Relaxed structures: TaNbP2

In TaNbP2, one P atom in 16 (site 2 of 2) was replaced by Ge, Se or Te. All runs used one cell of 32 atoms, in which the atoms and the lattice relaxed.

TaNbP2 (Pc), relaxed in r2SCAN:
{"group": "Pc", "cell": {"a": 4.712, "b": 4.712, "c": 6.176, "beta": 112.4}, "sites": [["Nb", "2a", 0.0015, 0.3749, 0.0011], ["P", "2a", 0.4184, 0.3748, 0.8343], ["P", "2a", 0.9159, 0.1246, 0.3343], ["Ta", "2a", 0.4989, 0.1246, 0.4998]]}

Ge substituting for P (site 2 of 2) in TaNbP2 (Pc), 1 in 16, relaxed in r2SCAN:
32
Lattice="-2.3819 4.7386 -5.7155 2.3468 4.7212 5.7156 7.0847 -0.0264 -5.7121" pbc="T T T"
P 5.886 2.933 -7.611
P 3.538 5.319 -7.633
Ta -0.013 4.139 -5.723
Ta 4.712 4.134 -5.715
Nb 2.337 6.497 -5.728
P 4.701 1.767 -4.769
P 2.35 4.138 -4.767
P -0.031 6.498 -4.759
P 4.697 6.494 -4.772
P 7.05 8.832 -4.783
P 7.08 4.1 -4.745
Ta 3.544 0.579 -2.852
Nb 1.166 2.947 -2.857
Nb 5.84 2.941 -2.868
Ta -1.19 5.273 -2.87
Nb 1.195 7.671 -2.873
Nb 5.874 7.667 -2.859
Ta 3.527 5.308 -2.85
P 3.511 2.942 -1.902
Ge 8.251 2.919 -1.911
P 1.164 5.313 -1.904
P 5.891 5.299 -1.906
P 3.521 7.678 -1.908
Nb -0.011 1.767 -0.009
Ta 2.348 4.129 0
Ta 7.053 4.141 0.03
Nb -0.007 6.477 0.019
Nb 4.697 6.493 -0.013
P 4.705 4.133 0.946
P 2.347 6.494 0.945
Ta 1.162 5.36 2.853
P 3.52 5.293 3.799

Ge substituting for P (site 2 of 2) in TaNbP2 (Pc), 1 in 16, relaxed in PBEsol:
32
Lattice="-2.3691 4.7171 -5.6266 2.3431 4.7043 5.6267 7.0602 -0.0195 -5.6234" pbc="T T T"
P 5.87 2.926 -7.495
P 3.531 5.304 -7.52
Nb 7.051 1.738 -5.625
Ta -0.009 4.122 -5.628
Ta 4.699 4.124 -5.619
Nb 2.335 6.472 -5.632
P 4.687 1.767 -4.7
P 2.344 4.122 -4.697
P 7.057 4.087 -4.674
P 4.691 6.476 -4.704
P 7.031 8.799 -4.718
Ta 3.532 0.58 -2.803
Nb 1.164 2.936 -2.809
Nb 5.819 2.937 -2.82
Ta -1.18 5.247 -2.822
Ta 3.52 5.29 -2.801
Nb 1.203 7.64 -2.826
Nb 5.863 7.642 -2.813
P 3.502 2.932 -1.876
Ge 8.226 2.912 -1.89
P 1.164 5.293 -1.88
P 5.875 5.286 -1.883
P 3.52 7.65 -1.884
Ta 2.342 4.115 0.007
Ta 7.03 4.134 0.036
Nb 0.002 6.446 0.026
Nb 4.688 6.47 -0.007
P 2.345 1.757 0.938
P 4.691 4.12 0.926
P 2.347 6.471 0.925
Ta 1.163 5.341 2.813
P 3.51 5.275 3.736

Se substituting for P (site 2 of 2) in TaNbP2 (Pc), 1 in 16, relaxed in r2SCAN:
32
Lattice="-2.3689 4.7272 -5.715 2.3576 4.7219 5.7153 7.0856 -0.0087 -5.7134" pbc="T T T"
P 5.896 2.946 -7.616
P 3.543 5.309 -7.634
Nb 7.081 1.76 -5.714
Ta -0.001 4.133 -5.716
Ta 4.72 4.135 -5.71
Nb 2.354 6.494 -5.721
P 4.707 1.774 -4.77
P 2.36 4.134 -4.769
P 7.08 4.124 -4.764
P -0.006 6.486 -4.773
P 4.712 6.491 -4.754
P 7.081 8.846 -4.767
Ta 3.544 0.586 -2.857
Nb 1.171 2.953 -2.865
Nb 5.85 2.952 -2.878
Ta -1.177 5.268 -2.879
Ta 3.539 5.308 -2.855
Nb 1.212 7.67 -2.881
Nb 5.898 7.67 -2.861
P 3.52 2.947 -1.906
Se 8.256 2.943 -1.914
P 1.182 5.31 -1.907
P 5.905 5.305 -1.905
P 3.54 7.679 -1.91
Ta 2.357 4.13 0.01
Ta 7.062 4.149 0.044
Nb 0.01 6.474 0.029
Nb 4.714 6.493 -0.006
P 4.721 4.135 0.944
P 2.358 6.493 0.943
Ta 1.176 5.357 2.838
P 3.542 5.308 3.796

Se substituting for P (site 2 of 2) in TaNbP2 (Pc), 1 in 16, relaxed in PBEsol:
32
Lattice="-2.3542 4.6997 -5.6512 2.3463 4.6964 5.6517 7.046 -0.0063 -5.6495" pbc="T T T"
P 3.523 5.281 -7.551
P 5.866 2.93 -7.531
Ta -0.001 4.109 -5.651
Nb 2.344 6.459 -5.655
Nb 7.043 1.752 -5.646
Ta 4.694 4.114 -5.644
P 4.683 1.766 -4.72
P 2.347 4.111 -4.718
P 7.04 4.102 -4.714
P -0.001 6.45 -4.723
P 4.689 6.458 -4.703
P 7.043 8.797 -4.716
Ta 3.524 0.585 -2.823
Nb 1.165 2.937 -2.83
Nb 5.822 2.937 -2.841
Ta -1.168 5.242 -2.842
Ta 3.521 5.279 -2.819
Nb 1.205 7.627 -2.844
Nb 5.869 7.629 -2.825
P 3.502 2.93 -1.887
Se 8.212 2.928 -1.896
P 1.176 5.282 -1.888
P 5.872 5.279 -1.886
P 3.525 7.635 -1.892
Ta 2.345 4.107 0.013
Ta 7.027 4.126 0.043
Nb 0.01 6.442 0.028
Nb 4.69 6.459 -0.003
P 4.695 4.112 0.931
P 2.349 6.459 0.929
Ta 1.171 5.324 2.811
P 3.523 5.282 3.752

Te substituting for P (site 2 of 2) in TaNbP2 (Pc), 1 in 16, relaxed in r2SCAN:
32
Lattice="-2.3886 4.7553 -5.7394 2.3615 4.7425 5.7401 7.119 -0.0206 -5.7372" pbc="T T T"
P 3.552 5.335 -7.682
P 5.921 2.95 -7.625
Ta -0.006 4.151 -5.751
Nb 2.361 6.526 -5.75
Nb 7.113 1.745 -5.733
Ta 4.729 4.164 -5.735
P 4.711 1.794 -4.798
P 7.103 4.114 -4.774
P 2.362 4.158 -4.79
P -0.007 6.507 -4.797
P 4.723 6.521 -4.76
P 7.097 8.867 -4.794
Ta 3.558 0.588 -2.87
Nb 1.17 2.966 -2.875
Nb 5.802 2.969 -2.909
Ta -1.176 5.231 -2.919
Ta 3.545 5.329 -2.86
Nb 1.268 7.695 -2.919
Nb 5.918 7.702 -2.87
Te 8.29 2.938 -1.925
P 3.508 2.954 -1.904
P 1.185 5.327 -1.908
P 5.92 5.329 -1.908
P 3.564 7.721 -1.918
Ta 2.357 4.143 0.014
Nb 4.728 6.528 -0.011
Ta 7.058 4.193 0.098
Nb 0.029 6.472 0.08
P 4.723 4.163 0.939
P 2.382 6.526 0.939
Ta 1.168 5.444 2.828
P 3.55 5.326 3.801

Te substituting for P (site 2 of 2) in TaNbP2 (Pc), 1 in 16, relaxed in PBEsol:
32
Lattice="-2.3755 4.7287 -5.6703 2.3508 4.7183 5.6719 7.0807 -0.0194 -5.6675" pbc="T T T"
P 3.533 5.309 -7.592
P 5.891 2.933 -7.529
Nb 7.077 1.735 -5.658
Ta -0.006 4.128 -5.681
Ta 4.704 4.144 -5.662
Nb 2.352 6.492 -5.678
P 4.687 1.787 -4.744
P 2.347 4.135 -4.733
P 7.063 4.091 -4.717
P -0.003 6.472 -4.743
P 4.702 6.491 -4.705
P 7.06 8.816 -4.741
Nb 5.771 2.955 -2.868
Ta -1.168 5.202 -2.881
Nb 1.264 7.652 -2.879
Ta 3.538 0.586 -2.833
Nb 1.162 2.949 -2.836
Ta 3.527 5.301 -2.822
Nb 5.893 7.662 -2.829
P 3.487 2.937 -1.881
Te 8.246 2.922 -1.908
P 1.177 5.3 -1.887
P 5.888 5.302 -1.886
P 3.552 7.679 -1.897
Ta 2.343 4.121 0.019
Nb 4.706 6.495 -0.007
Ta 7.024 4.171 0.097
Nb 0.029 6.438 0.078
P 4.698 4.142 0.925
P 2.374 6.493 0.924
Ta 1.161 5.414 2.8
P 3.529 5.298 3.754
